Relaxed structures: HfCo2Cu

In HfCo2Cu, every Cu atom was replaced by Ag or Au. Each began in the structure of HfCo2Cu, and the atoms and the lattice relaxed within its symmetry.

HfCo2Cu (P4/mmm), spin-polarized, relaxed in PBEsol (our DFT code):
{"group": "P4/mmm", "cell": {"a": 3.789, "c": 3.497}, "sites": [["Co", "2e", 0, 0.5, 0.5], ["Cu", "1c", 0.5, 0.5, 0], ["Hf", "1a", 0, 0, 0]]}

HfCo2Cu (P4/mmm), spin-polarized, relaxed in rVV10 (VASP):
{"group": "P4/mmm", "cell": {"a": 3.873, "c": 3.556}, "sites": [["Co", "2e", 0, 0.5, 0.5], ["Cu", "1c", 0.5, 0.5, 0], ["Hf", "1a", 0, 0, 0]]}

HfCo2Cu (P4/mmm), spin-polarized, relaxed in BEEF-vdW (VASP):
{"group": "P4/mmm", "cell": {"a": 3.871, "c": 3.534}, "sites": [["Co", "2e", 0, 0.5, 0.5], ["Cu", "1c", 0.5, 0.5, 0], ["Hf", "1a", 0, 0, 0]]}

HfCo2Cu (P4/mmm), spin-polarized, relaxed in r2SCAN+rVV10 (our DFT code):
{"group": "P4/mmm", "cell": {"a": 3.81, "c": 3.496}, "sites": [["Co", "2e", 0, 0.5, 0.5], ["Cu", "1c", 0.5, 0.5, 0], ["Hf", "1a", 0, 0, 0]]}

HfCo2Cu (P4/mmm), spin-polarized, relaxed in BLYP (SIESTA):
{"group": "P4/mmm", "cell": {"a": 3.906, "c": 3.569}, "sites": [["Co", "2e", 0, 0.5, 0.5], ["Cu", "1c", 0.5, 0.5, 0], ["Hf", "1a", 0, 0, 0]]}

HfCo2Ag (P4/mmm), spin-polarized, relaxed in PBEsol (our DFT code):
{"group": "P4/mmm", "cell": {"a": 3.973, "c": 3.492}, "sites": [["Ag", "1c", 0.5, 0.5, 0], ["Co", "2e", 0, 0.5, 0.5], ["Hf", "1a", 0, 0, 0]]}

HfCo2Ag (P4/mmm), spin-polarized, relaxed in rVV10 (VASP):
{"group": "P4/mmm", "cell": {"a": 4.068, "c": 3.545}, "sites": [["Ag", "1c", 0.5, 0.5, 0], ["Co", "2e", 0, 0.5, 0.5], ["Hf", "1a", 0, 0, 0]]}

HfCo2Ag (P4/mmm), spin-polarized, relaxed in BEEF-vdW (VASP):
{"group": "P4/mmm", "cell": {"a": 4.068, "c": 3.525}, "sites": [["Ag", "1c", 0.5, 0.5, 0], ["Co", "2e", 0, 0.5, 0.5], ["Hf", "1a", 0, 0, 0]]}

HfCo2Ag (P4/mmm), spin-polarized, relaxed in r2SCAN+rVV10 (our DFT code):
{"group": "P4/mmm", "cell": {"a": 3.987, "c": 3.514}, "sites": [["Ag", "1c", 0.5, 0.5, 0], ["Co", "2e", 0, 0.5, 0.5], ["Hf", "1a", 0, 0, 0]]}

HfCo2Ag (P4/mmm), spin-polarized, relaxed in BLYP (SIESTA):
{"group": "P4/mmm", "cell": {"a": 4.123, "c": 3.548}, "sites": [["Ag", "1c", 0.5, 0.5, 0], ["Co", "2e", 0, 0.5, 0.5], ["Hf", "1a", 0, 0, 0]]}

HfCo2Au (P4/mmm), spin-polarized, relaxed in PBEsol (our DFT code):
{"group": "P4/mmm", "cell": {"a": 3.942, "c": 3.561}, "sites": [["Au", "1c", 0.5, 0.5, 0], ["Co", "2e", 0, 0.5, 0.5], ["Hf", "1a", 0, 0, 0]]}

HfCo2Au (P4/mmm), spin-polarized, relaxed in rVV10 (VASP):
{"group": "P4/mmm", "cell": {"a": 4.03, "c": 3.633}, "sites": [["Au", "1c", 0.5, 0.5, 0], ["Co", "2e", 0, 0.5, 0.5], ["Hf", "1a", 0, 0, 0]]}

HfCo2Au (P4/mmm), spin-polarized, relaxed in BEEF-vdW (VASP):
{"group": "P4/mmm", "cell": {"a": 4.015, "c": 3.616}, "sites": [["Au", "1c", 0.5, 0.5, 0], ["Co", "2e", 0, 0.5, 0.5], ["Hf", "1a", 0, 0, 0]]}

HfCo2Au (P4/mmm), spin-polarized, relaxed in r2SCAN+rVV10 (our DFT code):
{"group": "P4/mmm", "cell": {"a": 3.949, "c": 3.587}, "sites": [["Au", "1c", 0.5, 0.5, 0], ["Co", "2e", 0, 0.5, 0.5], ["Hf", "1a", 0, 0, 0]]}

HfCo2Au (P4/mmm), spin-polarized, relaxed in BLYP (SIESTA):
{"group": "P4/mmm", "cell": {"a": 4.071, "c": 3.646}, "sites": [["Au", "1c", 0.5, 0.5, 0], ["Co", "2e", 0, 0.5, 0.5], ["Hf", "1a", 0, 0, 0]]}

HfCo2Ag (P4/mmm), held on the lattice of HfCo2Cu, spin-polarized, relaxed in r2SCAN (our DFT code):
{"group": "P4/mmm", "cell": {"a": 3.825, "c": 3.508}, "sites": [["Ag", "1c", 0.5, 0.5, 0], ["Co", "2e", 0, 0.5, 0.5], ["Hf", "1a", 0, 0, 0]]}

HfCo2Ag (P4/mmm), held on the lattice of HfCo2Cu, spin-polarized, relaxed in PBEsol (our DFT code):
{"group": "P4/mmm", "cell": {"a": 3.789, "c": 3.497}, "sites": [["Ag", "1c", 0.5, 0.5, 0], ["Co", "2e", 0, 0.5, 0.5], ["Hf", "1a", 0, 0, 0]]}

HfCo2Ag (P4/mmm), held on the lattice of HfCo2Cu, spin-polarized, relaxed in rVV10 (VASP):
{"group": "P4/mmm", "cell": {"a": 3.873, "c": 3.556}, "sites": [["Ag", "1c", 0.5, 0.5, 0], ["Co", "2e", 0, 0.5, 0.5], ["Hf", "1a", 0, 0, 0]]}

HfCo2Ag (P4/mmm), held on the lattice of HfCo2Cu, spin-polarized, relaxed in BEEF-vdW (VASP):
{"group": "P4/mmm", "cell": {"a": 3.871, "c": 3.534}, "sites": [["Ag", "1c", 0.5, 0.5, 0], ["Co", "2e", 0, 0.5, 0.5], ["Hf", "1a", 0, 0, 0]]}

HfCo2Ag (P4/mmm), held on the lattice of HfCo2Cu, spin-polarized, relaxed in r2SCAN+rVV10 (our DFT code):
{"group": "P4/mmm", "cell": {"a": 3.81, "c": 3.496}, "sites": [["Ag", "1c", 0.5, 0.5, 0], ["Co", "2e", 0, 0.5, 0.5], ["Hf", "1a", 0, 0, 0]]}

HfCo2Ag (P4/mmm), held on the lattice of HfCo2Cu, spin-polarized, relaxed in BLYP (SIESTA):
{"group": "P4/mmm", "cell": {"a": 3.905, "c": 3.569}, "sites": [["Ag", "1c", 0.5, 0.5, 0], ["Co", "2e", 0, 0.5, 0.5], ["Hf", "1a", 0, 0, 0]]}
